Computed properties of PbGePBi (R3m)

This crystal was derived from PbSnPSb (R3m; itself made from InP by substitution) by replacing Sb by Bi, then replacing Sn by Ge.

Method
We optimised the atoms and lattice with plane-wave PBE in Quantum ESPRESSO, keeping the symmetry.

Computing times, on virtual CPUs of a shared server
Method | k-points | One run
PBE (Quantum ESPRESSO) | 9×9×9 | 2 min on 2 CPUs
r2SCAN (VASP) | 9×9×9 | not given
One run is the wall time to compute the 4-atom cell from scratch, at fixed geometry with those k-points, plus any analysis of its bands, orbitals and charges, which differs between methods.

A machine-learned potential finds that this structure, once disturbed, distorts and gains at least 212 meV per atom. The density of states is a broadened average over interpolated bands, and can be 20% or more from the value at the Fermi level itself. The formation energy's elemental references include orthorhombic P. The Fermi velocity is from interpolated bands, which at times puts it 10 to 20% too low.

Structure
Trigonal, R3m (No. 160, hexagonal axes), with a = 4.665 Å, c = 20.374 Å
P 3a (0, 0, 0.3536)
Ge 3a (0, 0, 0.0257)
Bi 3a (0, 0, 0.8856)
Pb 3a (0, 0, 0.4852)

Properties
Method | Formation energy (eV/atom) | Volume per atom (Å³) | Density of states at E_F (states/eV per atom) | Mean Fermi velocity (10⁵ m/s)
PBE | 0.324 | 32.00 | 0.39 | 6.8

It has no band gap in PBE. The machine-learned potential MACE-MPA-0 has no result, as its cell changes shape by over a third as it relaxes.

Stability
In PBE it is unstable against its elements.